Computed properties of SrNiF6 (Fm-3m)

SrNiF6 was derived from SrPdF6 (Fm-3m) by replacing Pd by Ni.

How was it computed?
HSE06: hybrid DFT (VASP), gave the structure
r2SCAN: meta-GGA DFT (VASP), relaxed for itself
PBEsol+U: local-orbital DFT (SIESTA; U = 4.5 eV on Ni 3d), relaxed for itself

Computing times, on virtual CPUs of a shared Intel Xeon server
Method | k-points | One run
HSE06 (VASP) | 3×3×3 | not given
r2SCAN (VASP) | 5×5×5 | not given
PBEsol+U (SIESTA) | 5×5×5 | 52 s on 1 CPU
rSCAN (GPAW) | 5×5×5 | not given
CAM-B3LYP (VASP) | 3×3×3 | not given
One run is the wall time to compute the 8-atom cell from scratch, at fixed geometry with those k-points, plus any analysis of its bands, orbitals and charges, which differs between methods. Semilocal runs correct the energies, forces and stresses of HSE06 (VASP) and CAM-B3LYP (VASP) for a coarse k-mesh, and a single run's time leaves them out.

The properties listed below are for a state with no moment on Ni. The HSE06 k-mesh is coarse, which can put its gap about 0.05 eV off.

Where are the atoms?
The crystal is cubic (Fm-3m). Its primitive cell in JSON:
{"lattice_angstrom": [[0.0, 4.1708, 4.1708], [4.1708, 0.0, 4.1708], [4.1708, 4.1708, 0.0]], "species": ["F", "F", "F", "F", "F", "F", "Sr", "Ni"], "fractional": [[0.7117, 0.2883, 0.2883], [0.2883, 0.7117, 0.7117], [0.2883, 0.7117, 0.2883], [0.7117, 0.2883, 0.7117], [0.2883, 0.2883, 0.7117], [0.7117, 0.7117, 0.2883], [0.0, 0.0, 0.0], [0.5, 0.5, 0.5]]}

What is known of its stability?
At 0 K, PBEsol in the program GPAW finds it unstable, with imaginary vibration at the zone centre (down to 59i cm⁻¹).

What does the calculation predict?
Property | HSE06 | r2SCAN | PBEsol+U
Band gap (eV) | 4.25 | 2.30 | 2.00
Formation energy (eV/atom) | −2.529 | −2.644 | n/a
Volume per atom (Å³) | 18.14 | 18.09 | 17.48
Bulk modulus (GPa) | 52 | 54 | 65

In HSE06 the gap is direct; the conduction edge is mainly Ni d and F p. CAM-B3LYP typically makes a semiconductor's gap 2.5 eV too wide. The hybrid CAM-B3LYP in the program VASP disagrees on the band gap, giving 7.53 eV. PBEsol+DMFT in the program w2dynamics has no result, as its Monte Carlo chains stayed in different states.